Relaxed structures: Y5Cu4Ga

Films of Y5Cu4Ga with (110) faces were cut to different thicknesses. Each has the bulk's composition, and bare surfaces. The in-plane lattice was held at the bulk's, and all atoms relaxed.

The (110) surface of Y5Cu4Ga (P4/mmm), 4.9 Å film, relaxed in r2SCAN:
20
Lattice="17.4574 0 0 0 4.9242 0 0 0 15.434" pbc="T T F"
Ga 8.729 0 6.335
Y 0 2.462 6.438
Y 7.049 2.462 6.361
Y 10.408 2.462 6.361
Y 3.492 2.462 6.469
Y 13.966 2.462 6.469
Cu 1.731 0 6.872
Cu 5.28 0 6.921
Cu 12.177 0 6.921
Cu 15.726 0 6.872
Cu 5.28 2.462 8.513
Cu 12.177 2.462 8.513
Cu 1.731 2.462 8.562
Cu 15.726 2.462 8.562
Y 0 0 8.996
Y 3.492 0 8.965
Y 13.966 0 8.965
Y 7.049 0 9.073
Y 10.408 0 9.073
Ga 8.729 2.462 9.099

The (110) surface of Y5Cu4Ga (P4/mmm), 4.9 Å film, relaxed in PBEsol:
20
Lattice="17.2998 0 0 0 4.8626 0 0 0 15.434" pbc="T T F"
Y 0 2.431 6.433
Y 6.891 2.431 6.354
Y 10.409 2.431 6.354
Y 3.469 2.431 6.463
Y 13.831 2.431 6.463
Ga 8.65 0 6.619
Cu 1.705 0 6.902
Cu 5.216 0 6.908
Cu 12.084 0 6.908
Cu 15.595 0 6.902
Cu 1.705 2.431 8.532
Cu 5.216 2.431 8.526
Cu 12.084 2.431 8.526
Cu 15.595 2.431 8.532
Ga 8.65 2.431 8.815
Y 0 0 9.001
Y 3.469 0 8.971
Y 13.831 0 8.971
Y 6.891 0 9.081
Y 10.409 0 9.081

The (110) surface of Y5Cu4Ga (P4/mmm), 7.3 Å film, relaxed in r2SCAN:
30
Lattice="17.4574 0 0 0 4.9242 0 0 0 17.868" pbc="T T F"
Ga 8.729 0 6.404
Y 6.932 2.462 6.442
Y 10.525 2.462 6.442
Y 0 2.462 6.493
Y 3.465 2.462 6.502
Y 13.992 2.462 6.502
Cu 1.725 0 6.698
Cu 5.208 0 6.719
Cu 12.249 0 6.719
Cu 15.732 0 6.698
Y 0 0 8.934
Y 3.468 0 8.934
Y 6.885 0 8.934
Y 10.572 0 8.934
Y 13.99 0 8.934
Cu 1.707 2.462 8.934
Cu 5.17 2.462 8.934
Ga 8.729 2.462 8.934
Cu 12.287 2.462 8.934
Cu 15.751 2.462 8.934
Cu 5.208 0 11.149
Cu 12.249 0 11.149
Cu 1.725 0 11.17
Cu 15.732 0 11.17
Y 0 2.462 11.375
Y 3.465 2.462 11.366
Y 6.932 2.462 11.426
Y 10.525 2.462 11.426
Y 13.992 2.462 11.366
Ga 8.729 0 11.464

The (110) surface of Y5Cu4Ga (P4/mmm), 7.3 Å film, relaxed in PBEsol:
30
Lattice="17.2998 0 0 0 4.8626 0 0 0 17.868" pbc="T T F"
Ga 8.65 0 6.453
Y 0 2.431 6.51
Y 3.431 2.431 6.518
Y 6.864 2.431 6.475
Y 10.436 2.431 6.475
Y 13.868 2.431 6.518
Cu 1.709 0 6.725
Cu 5.156 0 6.745
Cu 12.144 0 6.745
Cu 15.591 0 6.725
Y 0 0 8.934
Y 3.432 0 8.934
Y 6.819 0 8.934
Y 10.48 0 8.934
Y 13.868 0 8.934
Cu 1.695 2.431 8.934
Cu 5.113 2.431 8.934
Ga 8.65 2.431 8.934
Cu 12.186 2.431 8.934
Cu 15.605 2.431 8.934
Cu 1.709 0 11.144
Cu 5.156 0 11.123
Cu 12.144 0 11.123
Cu 15.591 0 11.144
Ga 8.65 0 11.415
Y 0 2.431 11.358
Y 3.431 2.431 11.35
Y 6.864 2.431 11.393
Y 10.436 2.431 11.393
Y 13.868 2.431 11.35

The (110) surface of Y5Cu4Ga (P4/mmm), 9.7 Å film, relaxed in r2SCAN:
40
Lattice="17.4574 0 0 0 4.9242 0 0 0 20.302" pbc="T T F"
Ga 8.729 0 6.391
Y 0 2.462 6.424
Y 3.463 2.462 6.449
Y 6.936 2.462 6.396
Y 10.521 2.462 6.396
Y 13.994 2.462 6.449
Cu 1.73 0 6.77
Cu 5.2 0 6.759
Cu 12.257 0 6.759
Cu 15.727 0 6.77
Cu 1.685 2.462 8.685
Cu 5.208 2.462 8.692
Cu 12.249 2.462 8.692
Cu 15.773 2.462 8.685
Ga 8.729 2.462 8.862
Y 0 0 8.985
Y 3.476 0 8.975
Y 6.901 0 8.97
Y 10.556 0 8.97
Y 13.982 0 8.975
Y 0 2.462 11.317
Y 3.476 2.462 11.328
Y 6.901 2.462 11.332
Y 10.556 2.462 11.332
Y 13.982 2.462 11.328
Ga 8.729 0 11.44
Cu 1.685 0 11.617
Cu 5.208 0 11.61
Cu 12.249 0 11.61
Cu 15.773 0 11.617
Cu 1.73 2.462 13.532
Cu 5.2 2.462 13.543
Cu 12.257 2.462 13.543
Cu 15.727 2.462 13.532
Y 0 0 13.878
Y 3.463 0 13.853
Y 6.936 0 13.906
Y 10.521 0 13.906
Y 13.994 0 13.853
Ga 8.729 2.462 13.911

The (110) surface of Y5Cu4Ga (P4/mmm), 9.7 Å film, relaxed in PBEsol:
40
Lattice="17.2998 0 0 0 4.8626 0 0 0 20.302" pbc="T T F"
Y 0 2.431 6.449
Y 6.861 2.431 6.438
Y 10.438 2.431 6.438
Ga 8.65 0 6.49
Y 3.426 2.431 6.476
Y 13.874 2.431 6.476
Cu 1.711 0 6.808
Cu 5.148 0 6.807
Cu 12.151 0 6.807
Cu 15.589 0 6.808
Cu 1.669 2.431 8.695
Cu 5.152 2.431 8.702
Cu 12.147 2.431 8.702
Cu 15.631 2.431 8.695
Ga 8.65 2.431 8.856
Y 0 0 9.005
Y 3.436 0 8.991
Y 6.836 0 8.998
Y 10.464 0 8.998
Y 13.863 0 8.991
Y 0 2.431 11.297
Y 3.436 2.431 11.311
Y 6.836 2.431 11.304
Y 10.464 2.431 11.304
Y 13.863 2.431 11.311
Ga 8.65 0 11.446
Cu 1.669 0 11.607
Cu 5.152 0 11.6
Cu 12.147 0 11.6
Cu 15.631 0 11.607
Cu 1.711 2.431 13.494
Cu 5.148 2.431 13.495
Cu 12.151 2.431 13.495
Cu 15.589 2.431 13.494
Y 3.426 0 13.826
Y 13.874 0 13.826
Ga 8.65 2.431 13.812
Y 0 0 13.853
Y 6.861 0 13.864
Y 10.438 0 13.864
